Trigonal LiMgH3 from first principles

The starting structure is a calculated one from the Alexandria database (agm003708020).

Method
HSE06: hybrid DFT (VASP), gave the structure
r2SCAN: meta-GGA DFT (VASP), relaxed for itself
PET-OMat-S+D3(BJ): machine-learned potential, relaxed for itself
LAK: meta-GGA DFT (VASP), at the HSE06 geometry

Computing times, on virtual CPUs of a shared Intel Xeon server
Method | k-points | One run
HSE06 (VASP) | 3×3×3 | 63 s on 1 CPU
r2SCAN (VASP) | 7×7×7 | 2.3 min on 1 CPU
LAK (VASP) | 7×7×7 | 4.7 min on 1 CPU
rMGGAC (VASP) | 7×7×7 | 27 min on 1 CPU
PET-OMat-S+D3(BJ) | n/a | under 1 s on 1 CPU
One run is the wall time to compute the 10-atom cell from scratch, at fixed geometry with those k-points, plus any analysis of its bands, orbitals and charges, which differs between methods. Semilocal runs correct the energies, forces and stresses of HSE06 (VASP) for a coarse k-mesh, and a single run's time leaves them out.

The HSE06 k-mesh is coarse, which can put its gap about 0.05 eV off.

Structure
The crystal is trigonal (R-3). Its primitive cell in POSCAR format:
LiMgH3
1.0
2.4831 -1.4336 -4.4383
-2.4831 -1.4336 -4.4383
0 2.8673 -4.4383
H Li Mg
6 2 2
Direct
0.5476 0.9484 0.2592
0.4524 0.0516 0.7408
0.2592 0.5476 0.9484
0.7408 0.4524 0.0516
0.9484 0.2592 0.5476
0.0516 0.7408 0.4524
0.1429 0.1429 0.1429
0.8571 0.8571 0.8571
0.3526 0.3526 0.3526
0.6474 0.6474 0.6474

Li has 6 H at 1.95 to 2.08 Å; Mg has 6 H at 1.91 to 2.00 Å.

Properties
Property | Method and value
Band gap (eV) | HSE06 gives 4.98, r2SCAN gives 4.53, LAK gives 4.78
Formation energy (eV/atom) | HSE06 gives −0.295, r2SCAN gives −0.339, PET-OMat-S+D3(BJ) gives −0.325
Volume per atom (Å³) | HSE06 gives 9.48, r2SCAN gives 9.48, PET-OMat-S+D3(BJ) gives 8.98
Bulk modulus (GPa) | PET-OMat-S+D3(BJ) gives 42
Harmonic-mean electron mass (m_e) | r2SCAN gives 0.519, LAK gives 0.522
Shear modulus (GPa) | PET-OMat-S+D3(BJ) gives 39

In HSE06 the gap is indirect.

Stability
At 0 K, PBEsol in the program VASP finds no imaginary vibration at the zone centre.